Relaxed structures: RhCo

One point defect at a time was put into RhCo: Co vacancy; Co-on-Rh antisite. The perfect cell has 32 atoms. Its lattice was held, and the atoms relaxed.

A neutral Co vacancy in RhCo (R-3m), 32-atom cell, spin-polarized, relaxed in PBE (VASP):
{"group": "R-3m", "cell": {"a": 10.568, "c": 12.704}, "sites": [["Co", "9e", 0, 0.5, 0], ["Co", "18f", 0, 0.2512, 0], ["Co", "18h", 0.0831, 0.1661, 0.6672], ["Rh", "3b", 0, 0, 0.5], ["Rh", "9d", 0, 0.5, 0.5], ["Rh", "18g", 0, 0.2499, 0.5], ["Rh", "18h", 0.0828, 0.1655, 0.1646]]}

A neutral Co-on-Rh antisite in RhCo (R-3m), 32-atom cell, spin-polarized, relaxed in PBE (VASP):
{"group": "R-3m", "cell": {"a": 10.568, "c": 12.704}, "sites": [["Co", "3a", 0, 0, 0], ["Co", "3b", 0, 0, 0.5], ["Co", "9e", 0, 0.5, 0], ["Co", "18f", 0, 0.2498, 0], ["Co", "18h", 0.0812, 0.1624, 0.6648], ["Rh", "9d", 0, 0.5, 0.5], ["Rh", "18g", 0, 0.2477, 0.5], ["Rh", "18h", 0.0835, 0.1671, 0.1669]]}
